HfCSi2O8 (C2)

HfCSi2O8 was modelled from SnGeSi2O8 (C2; itself made from SiO2 by substitution) by replacing Ge by C, then replacing Sn by Hf.

PBE: plane-wave DFT (VASP), gave the structure
PBE0@PBE: hybrid DFT (GPAW), at the PBE geometry
MACE-MPA-0: machine-learned potential, relaxed for itself
SCAN: meta-GGA DFT (VASP), at the PBE geometry

Computing times, on virtual CPUs of a shared server
Method | k-points | One run
PBE (VASP) | 6×6×4 | not given
SCAN (VASP) | 6×6×4 | not given
PBE0@PBE (GPAW) | 3×3×2 | 3 min on 2 CPUs
MACE-MPA-0 | n/a | under 1 s on 1 CPU
One run is the wall time to compute the 12-atom cell from scratch, at fixed geometry with those k-points, plus any analysis of its bands, orbitals and charges, which differs between methods.

The formation energy's elemental references include diamond-cubic C.

Monoclinic, C2 (No. 5), with a = 6.598 Å, b = 6.558 Å, c = 7.062 Å, β = 90.1°
O 4c (0.019, 0.189, 0.757), 4c (0.456, 0.293, 0.160), 4c (0.164, 0.548, 0.038), 4c (0.229, 0.480, 0.426)
Si 4c (0.175, 0.002, 0.791)
C 2a (0, 0.674, 0)
Hf 2b (0, 0.303, 1/2)

Hf has 4 O at 1.97 to 1.98 Å; Si has 4 O at 1.62 to 1.66 Å; C has 4 O at 1.39 to 1.40 Å.

At 0 K, MACE-MPA-0 finds it unstable, with imaginary vibration in a supercell of 48 atoms (down to 36i cm⁻¹).

Property | Method and value
Band gap (eV) | PBE gives 5.07, PBE0@PBE gives 7.71, SCAN gives 5.56
Formation energy (eV/atom) | PBE gives −2.374
Volume per atom (Å³) | PBE gives 12.73, MACE-MPA-0 gives 12.54
Bulk modulus (GPa) | MACE-MPA-0 gives 37
Harmonic-mean electron mass (m_e) | PBE gives 0.772

In PBE the gap is direct; the valence edge is mainly O p. Local-orbital LDA in the program SIESTA disagrees on the volume per atom, giving 10.73 Å³.